Crystal record: CaHN (Pnma)

This crystal was derived from SrHN (Pnma) by replacing Sr by Ca.

We optimised the atoms and lattice with plane-wave r2SCAN in our DFT code, keeping the symmetry. We then ran G0W0@PBE (VASP) on the result. For comparison we relaxed it with PBEsol (our DFT code).

Computing times, on virtual CPUs of a shared AMD EPYC server
Method | k-points | One run
r2SCAN (our DFT code) | 3×6×4 | 26 s on 1 CPU
PBEsol (our DFT code) | 3×6×4 | 14 s on 1 CPU
revM06 (VASP) | 2×4×3 | not given
HSE06 (VASP) | 2×4×3 | not given
G0W0@PBE (VASP) | 2×4×3 | not given
evGW0@r2SCAN (VASP) | 2×3×2 | not given
G0W0+BSE (VASP) | 4×8×5 | not given
One run is the wall time to compute the 12-atom cell from scratch, at fixed geometry with those k-points, plus any analysis of its bands, orbitals and charges, which differs between methods. The time of a method with +BSE in its name includes its semilocal bands and screening, but not the run whose gap it borrows.

The G0W0@PBE gap is rough, as its basis and k-mesh aren't fully converged.

The crystal is orthorhombic (Pnma). Its primitive cell in fractional coordinates:
a, b, c = 6.997, 3.674, 5.274 Å; α, β, γ = 90°, 90°, 90°
H 0.0098 0.25 0.6029
H 0.9902 0.75 0.3971
H 0.4902 0.75 0.1029
H 0.5098 0.25 0.8971
N 0.1175 0.25 0.7351
N 0.8825 0.75 0.2649
N 0.3825 0.75 0.2351
N 0.6175 0.25 0.7649
Ca 0.147 0.25 0.1883
Ca 0.853 0.75 0.8117
Ca 0.353 0.75 0.6883
Ca 0.647 0.25 0.3117

Property | r2SCAN | G0W0@PBE | PBEsol
Band gap (eV) | 2.56 | 3.66 | 2.02
Formation energy (eV/atom) | −0.927 | n/a | −0.878
Volume per atom (Å³) | 11.30 | n/a | 11.04
Mean static permittivity | 26.1 | n/a | 32.2

In r2SCAN the valence edge is mainly N p; the conduction edge is mainly Ca d. The self-consistent evGW0@r2SCAN in the program VASP gives a band gap of 4.20 eV. revM06 typically makes a semiconductor's gap 1.3 eV too wide. The hybrid revM06 in the program VASP disagrees on the band gap, giving 5.14 eV. SCAN+rVV10 in the program VASP has no result, as its relaxation didn't settle in 14 steps. Excitons were added by the Bethe-Salpeter equation (G0W0+BSE, in VASP), on r2SCAN bands moved rigidly to the gap of G0W0@PBE. The equation's k-mesh and limited bands can put its refractive index 5% off, or 10% near the absorption edge. Too narrow a borrowed gap puts the excitons too low by as much, and an index too high. In G0W0+BSE, the mean refractive index at 589 nm is 2.21.

At 0 K, r2SCAN finds no imaginary vibration at the zone centre.